Relaxed structures: H5NCl2

In H5NCl2, every Cl atom was replaced by F, Br or I. Each began in the structure of H5NCl2, and the atoms and the lattice relaxed within its symmetry.

H5NCl2 (Imm2), relaxed in vdW-DF3-opt1 (Quantum ESPRESSO):
{"group": "Imm2", "cell": {"a": 5.442, "b": 5.819, "c": 6.729}, "sites": [["Cl", "2a", 0, 0, 0.2452], ["Cl", "2a", 0, 0, 0.7632], ["H", "2a", 0, 0, 0.0406], ["H", "4c", 0.1579, 0.5, 0.0877], ["H", "4d", 0, 0.3534, 0.907], ["N", "2b", 0, 0.5, 0.9976]]}

H5NCl2 (Imm2), relaxed in PBEsol+D3(BJ) (SIESTA):
{"group": "Imm2", "cell": {"a": 5.415, "b": 5.757, "c": 6.601}, "sites": [["Cl", "2a", 0, 0, 0.247], ["Cl", "2a", 0, 0, 0.7615], ["H", "2a", 0, 0, 0.0327], ["H", "4c", 0.1607, 0.5, 0.0919], ["H", "4d", 0, 0.3503, 0.9059], ["N", "2b", 0, 0.5, 0.9993]]}

H5NF2 (Imm2), relaxed in HSE06+D3 (VASP):
{"group": "Imm2", "cell": {"a": 4.395, "b": 5.472, "c": 5.647}, "sites": [["F", "2a", 0, 0, 0.2073], ["F", "2a", 0, 0, 0.7936], ["H", "2a", 0, 0, 0.971], ["H", "4c", 0.1922, 0.5, 0.893], ["H", "4d", 0, 0.3487, 0.1039], ["N", "2b", 0, 0.5, 0.9983]]}

H5NF2 (Imm2), relaxed in rVV10 (our DFT code):
{"group": "Imm2", "cell": {"a": 4.454, "b": 5.445, "c": 5.663}, "sites": [["F", "2b", 0, 0.5, 0.2067], ["F", "2b", 0, 0.5, 0.7874], ["H", "2b", 0, 0.5, 0.9668], ["H", "4c", 0.1916, 0, 0.8945], ["H", "4d", 0, 0.154, 0.1068], ["N", "2a", 0, 0, 0.0005]]}

H5NF2 (Imm2), relaxed in r2SCAN+D3(BJ) (our DFT code):
{"group": "Imm2", "cell": {"a": 4.439, "b": 5.383, "c": 5.604}, "sites": [["F", "2a", 0, 0, 0.2065], ["F", "2a", 0, 0, 0.7881], ["H", "2a", 0, 0, 0.9665], ["H", "4c", 0.1905, 0.5, 0.8946], ["H", "4d", 0, 0.3457, 0.1067], ["N", "2b", 0, 0.5, 0.0004]]}

H5NF2 (Imm2), relaxed in vdW-DF3-opt1 (Quantum ESPRESSO):
{"group": "Imm2", "cell": {"a": 4.434, "b": 5.419, "c": 5.597}, "sites": [["F", "2b", 0, 0.5, 0.2054], ["F", "2b", 0, 0.5, 0.7864], ["H", "2b", 0, 0.5, 0.9722], ["H", "4c", 0.1944, 0, 0.8917], ["H", "4d", 0, 0.1558, 0.1083], ["N", "2a", 0, 0, 0.9997]]}

H5NF2 (Imm2), relaxed in PBEsol+D3(BJ) (SIESTA):
{"group": "Imm2", "cell": {"a": 4.448, "b": 5.356, "c": 5.509}, "sites": [["F", "2a", 0, 0, 0.2153], ["F", "2a", 0, 0, 0.7885], ["H", "2a", 0, 0, 0.0285], ["H", "4c", 0.1965, 0.5, 0.1115], ["H", "4d", 0, 0.3406, 0.8898], ["N", "2b", 0, 0.5, 0.0011]]}

H5NBr2 (Imm2), relaxed in rVV10 (our DFT code):
{"group": "Imm2", "cell": {"a": 5.831, "b": 6.031, "c": 7.196}, "sites": [["Br", "2a", 0, 0, 0.247], ["Br", "2a", 0, 0, 0.7457], ["H", "2a", 0, 0, 0.9559], ["H", "4c", 0.146, 0.5, 0.9193], ["H", "4d", 0, 0.3597, 0.0869], ["N", "2b", 0, 0.5, 0.0028]]}

H5NBr2 (Imm2), relaxed in r2SCAN+D3(BJ) (our DFT code):
{"group": "Imm2", "cell": {"a": 5.805, "b": 6.063, "c": 7.166}, "sites": [["Br", "2a", 0, 0, 0.2488], ["Br", "2a", 0, 0, 0.7576], ["H", "2a", 0, 0, 0.038], ["H", "4c", 0.145, 0.5, 0.0815], ["H", "4d", 0, 0.3619, 0.9151], ["N", "2b", 0, 0.5, 0.9985]]}

H5NBr2 (Imm2), relaxed in vdW-DF3-opt1 (Quantum ESPRESSO):
{"group": "Imm2", "cell": {"a": 5.772, "b": 5.983, "c": 7.109}, "sites": [["Br", "2a", 0, 0, 0.2526], ["Br", "2a", 0, 0, 0.7558], ["H", "2a", 0, 0, 0.0371], ["H", "4c", 0.1488, 0.5, 0.0837], ["H", "4d", 0, 0.3573, 0.9124], ["N", "2b", 0, 0.5, 0.9983]]}

H5NBr2 (Imm2), relaxed in PBEsol+D3(BJ) (SIESTA):
{"group": "Imm2", "cell": {"a": 5.706, "b": 5.884, "c": 6.988}, "sites": [["Br", "2a", 0, 0, 0.2456], ["Br", "2a", 0, 0, 0.7463], ["H", "2a", 0, 0, 0.9692], ["H", "4c", 0.1524, 0.5, 0.9125], ["H", "4d", 0, 0.3533, 0.0887], ["N", "2b", 0, 0.5, 0.0003]]}

H5NI2 (Imm2), relaxed in rVV10 (our DFT code):
{"group": "Imm2", "cell": {"a": 6.226, "b": 6.308, "c": 7.859}, "sites": [["H", "2a", 0, 0, 0.4524], ["H", "4c", 0.136, 0.5, 0.0793], ["H", "4d", 0, 0.3649, 0.9256], ["I", "2a", 0, 0, 0.2358], ["I", "2a", 0, 0, 0.757], ["N", "2b", 0, 0.5, 0.002]]}

H5NI2 (Imm2), relaxed in r2SCAN+D3(BJ) (our DFT code):
{"group": "Imm2", "cell": {"a": 6.3, "b": 6.305, "c": 7.829}, "sites": [["H", "2a", 0, 0, 0.9594], ["H", "4c", 0.1337, 0.5, 0.9257], ["H", "4d", 0, 0.367, 0.0782], ["I", "2a", 0, 0, 0.2527], ["I", "2a", 0, 0, 0.7425], ["N", "2b", 0, 0.5, 0.0016]]}

H5NI2 (Imm2), relaxed in LDA (VASP):
{"group": "Imm2", "cell": {"a": 6.068, "b": 6.122, "c": 7.594}, "sites": [["H", "2a", 0, 0, 0.4647], ["H", "4c", 0.1405, 0.5, 0.0807], ["H", "4d", 0, 0.3598, 0.9204], ["I", "2a", 0, 0, 0.2364], ["I", "2a", 0, 0, 0.7537], ["N", "2b", 0, 0.5, 0]]}

H5NI2 (Imm2), relaxed in vdW-DF3-opt1 (Quantum ESPRESSO):
{"group": "Imm2", "cell": {"a": 6.191, "b": 6.244, "c": 7.752}, "sites": [["H", "2a", 0, 0, 0.539], ["H", "4c", 0.1381, 0.5, 0.9184], ["H", "4d", 0, 0.3622, 0.0757], ["I", "2a", 0, 0, 0.244], ["I", "2a", 0, 0, 0.7606], ["N", "2b", 0, 0.5, 0.9975]]}

H5NI2 (Imm2), relaxed in PBEsol+D3(BJ) (SIESTA):
{"group": "Imm2", "cell": {"a": 6.074, "b": 6.112, "c": 7.624}, "sites": [["H", "2a", 0, 0, 0.4682], ["H", "4c", 0.1422, 0.5, 0.0805], ["H", "4d", 0, 0.3577, 0.9185], ["I", "2a", 0, 0, 0.2388], ["I", "2a", 0, 0, 0.7529], ["N", "2b", 0, 0.5, 0.9991]]}

H5NBr2 (Imm2), held on the lattice of H5NCl2, relaxed in HSE06+D3 (VASP):
{"group": "Imm2", "cell": {"a": 5.467, "b": 5.943, "c": 6.858}, "sites": [["Br", "2a", 0, 0, 0.2583], ["Br", "2a", 0, 0, 0.7559], ["H", "2a", 0, 0, 0.0405], ["H", "4c", 0.1536, 0.5, 0.0833], ["H", "4d", 0, 0.3596, 0.9092], ["N", "2b", 0, 0.5, 0.9963]]}

H5NBr2 (Imm2), held on the lattice of H5NCl2, relaxed in rVV10 (our DFT code):
{"group": "Imm2", "cell": {"a": 5.484, "b": 5.874, "c": 6.805}, "sites": [["Br", "2a", 0, 0, 0.2466], ["Br", "2a", 0, 0, 0.7364], ["H", "2a", 0, 0, 0.9595], ["H", "4c", 0.1546, 0.5, 0.9156], ["H", "4d", 0, 0.3566, 0.093], ["N", "2b", 0, 0.5, 0.0041]]}

H5NBr2 (Imm2), held on the lattice of H5NCl2, relaxed in r2SCAN+D3(BJ) (our DFT code):
{"group": "Imm2", "cell": {"a": 5.472, "b": 5.882, "c": 6.779}, "sites": [["Br", "2a", 0, 0, 0.2444], ["Br", "2a", 0, 0, 0.74], ["H", "2a", 0, 0, 0.9632], ["H", "4c", 0.1536, 0.5, 0.9153], ["H", "4d", 0, 0.3583, 0.0913], ["N", "2b", 0, 0.5, 0.0031]]}

H5NBr2 (Imm2), held on the lattice of H5NCl2, relaxed in vdW-DF3-opt1 (Quantum ESPRESSO):
{"group": "Imm2", "cell": {"a": 5.441, "b": 5.82, "c": 6.729}, "sites": [["Br", "2a", 0, 0, 0.2456], ["Br", "2a", 0, 0, 0.736], ["H", "2a", 0, 0, 0.9637], ["H", "4c", 0.1573, 0.5, 0.9132], ["H", "4d", 0, 0.354, 0.0944], ["N", "2b", 0, 0.5, 0.0035]]}

H5NBr2 (Imm2), held on the lattice of H5NCl2, relaxed in PBEsol+D3(BJ) (SIESTA):
{"group": "Imm2", "cell": {"a": 5.413, "b": 5.758, "c": 6.602}, "sites": [["Br", "2a", 0, 0, 0.2662], ["Br", "2a", 0, 0, 0.7529], ["H", "2a", 0, 0, 0.0313], ["H", "4c", 0.1602, 0.5, 0.0904], ["H", "4d", 0, 0.3508, 0.9038], ["N", "2b", 0, 0.5, 0.9974]]}
